Relaxed structures: WMoB4

Films of WMoB4 with (11-20) faces were cut to different thicknesses. Each has the bulk's composition, and bare surfaces. The in-plane lattice was held at the bulk's, and all atoms relaxed.

The (11-20) surface of WMoB4 (R3m), 4.5 Å film, relaxed in PBEsol (VASP):
18
Lattice="7.1709 -0.0002 0 -1.2561 5.0445 0 0 0 16.0012" pbc="T T F"
B -1.028 4.208 6.45
B 6.958 0.834 6.452
B 2.86 1.709 6.702
Mo 5.017 2.206 6.666
W 0.898 2.832 6.685
B 3.052 3.355 6.679
W 1.504 0.385 8.001
B 3.717 0.881 8.001
B 6.72 1.626 8.001
B 6.318 3.395 8.001
B 2.207 4.171 8.001
Mo 4.421 4.653 8.001
B 2.86 1.709 9.3
Mo 5.017 2.206 9.336
W 0.898 2.832 9.316
B 3.052 3.355 9.322
B 6.958 0.834 9.549
B -1.028 4.208 9.552

The (11-20) surface of WMoB4 (R3m), 6.0 Å film, relaxed in PBEsol (VASP):
24
Lattice="7.1709 -0.0002 0 -1.2561 5.0445 0 0 0 17.5018" pbc="T T F"
B 6.943 0.833 6.427
B -1.01 4.214 6.425
B 2.861 1.712 6.714
Mo 5.026 2.195 6.671
W 0.898 2.846 6.702
B 3.046 3.356 6.667
W 1.525 0.399 7.964
B 3.704 0.892 7.981
B 6.731 1.647 7.992
B 6.317 3.38 7.99
B 2.221 4.151 7.975
Mo 4.398 4.64 7.969
B 6.945 0.858 9.512
B 2.849 1.629 9.526
Mo 5.026 2.118 9.533
W 0.897 2.921 9.538
B 3.076 3.414 9.521
B 6.103 4.169 9.51
W 1.526 0.324 10.799
B 3.674 0.834 10.835
B 2.233 4.234 10.788
Mo 4.398 4.717 10.831
B -0.382 1.692 11.077
B 6.315 3.356 11.075

The (11-20) surface of WMoB4 (R3m), 7.5 Å film, relaxed in PBEsol (VASP):
30
Lattice="7.1709 -0.0002 0 -1.2561 5.0445 0 0 0 19.0024" pbc="T T F"
B -0.206 0.83 6.418
B -1.017 4.221 6.421
Mo 5.024 2.202 6.63
B 2.858 1.706 6.706
W 0.899 2.842 6.662
B 3.054 3.358 6.667
W 1.524 0.387 7.994
B 3.703 0.897 7.999
B 6.727 1.657 7.978
B 6.323 3.377 7.976
B 2.218 4.148 7.991
Mo 4.398 4.653 7.997
B -0.196 0.849 9.501
B 2.863 1.604 9.501
Mo 5.003 2.142 9.501
W 0.896 2.892 9.501
B 3.053 3.434 9.501
B 6.093 4.187 9.501
W 1.524 0.387 11.009
B 3.703 0.897 11.003
B 6.727 1.657 11.024
B 6.323 3.377 11.026
B 2.218 4.148 11.011
Mo 4.398 4.653 11.005
B 2.858 1.706 12.296
W 0.899 2.842 12.34
B 3.054 3.358 12.335
Mo 5.024 2.202 12.373
B -0.206 0.83 12.584
B -1.017 4.221 12.581

The (11-20) surface of WMoB4 (R3m), 9.0 Å film, relaxed in PBEsol (VASP):
36
Lattice="7.1709 -0.0002 0 -1.2561 5.0445 0 0 0 20.503" pbc="T T F"
B 6.959 0.836 6.415
B -1.004 4.215 6.417
Mo 5.021 2.196 6.647
B 2.867 1.708 6.709
W 0.897 2.846 6.667
B 3.044 3.36 6.675
W 1.521 0.386 7.968
B 3.704 0.895 8.003
B 6.732 1.657 7.979
B 6.322 3.377 7.978
B 2.216 4.148 8.002
Mo 4.404 4.658 7.961
B -0.196 0.844 9.494
B 2.863 1.605 9.506
Mo 5 2.133 9.505
W 0.912 2.906 9.507
B 3.05 3.437 9.506
B 6.093 4.193 9.495
W 1.54 0.384 10.996
B 3.678 0.915 10.997
B 6.721 1.671 11.008
B -0.824 3.366 11.009
B 2.235 4.128 10.997
Mo 4.372 4.655 10.998
B 6.95 0.855 12.525
B 2.844 1.625 12.501
Mo 5.032 2.136 12.542
W 0.893 2.908 12.535
B 3.076 3.417 12.5
B 6.104 4.179 12.524
W 1.525 0.324 13.836
B 3.672 0.837 13.828
B 2.239 4.23 13.794
Mo 4.392 4.718 13.856
B -0.376 1.692 14.086
B 6.331 3.358 14.088
